CoPd3GeSi3 (Pm)

This crystal was derived from CoPt3GeSi3 (Pm; itself made from PtSi by substitution) by replacing Pt by Pd.

We optimised the atoms and lattice with plane-wave PBE in VASP, keeping the symmetry. For comparison we relaxed it with the machine-learned potential PET-OMat-S.

Computing times, on virtual CPUs of a shared server
Method | k-points | One run
PBE (VASP) | 7×11×6 | 2.3 min on 2 CPUs
LAK (VASP) | 7×11×6 | 3.4 min on 12 CPUs
PET-OMat-S | n/a | under 1 s on 1 CPU
One run is the wall time to compute the 8-atom cell from scratch, at fixed geometry with those k-points, plus any analysis of its bands, orbitals and charges, which differs between methods.

The density of states is a broadened average over interpolated bands, and can be 20% or more from the value at the Fermi level itself. The properties listed below are for a state with no moment on Co.

Monoclinic, Pm (No. 6), with a = 5.610 Å, b = 3.375 Å, c = 6.143 Å, β = 90.5°
Si 1a (0.663, 0, 0.912), 1b (0.329, 1/2, 0.053), 1b (0.809, 1/2, 0.439)
Co 1b (0.503, 1/2, 0.698)
Ge 1a (0.204, 0, 0.586)
Pd 1a (0.509, 0, 0.303), 1a (0.998, 0, 0.194), 1b (0.984, 1/2, 0.815)

Formation energy (eV/atom): PBE gives −0.488, PET-OMat-S gives −0.476
Volume per atom (Å³): PBE gives 14.54, PET-OMat-S gives 14.55
Bulk modulus (GPa): PET-OMat-S gives 148
Density of states at E_F (states/eV per atom): PBE gives 0.30

It has no band gap in PBE, and the states at the Fermi level are mainly Co d and Pd d.

At 0 K, PET-OMat-S finds no imaginary vibration in a supercell of 16 atoms.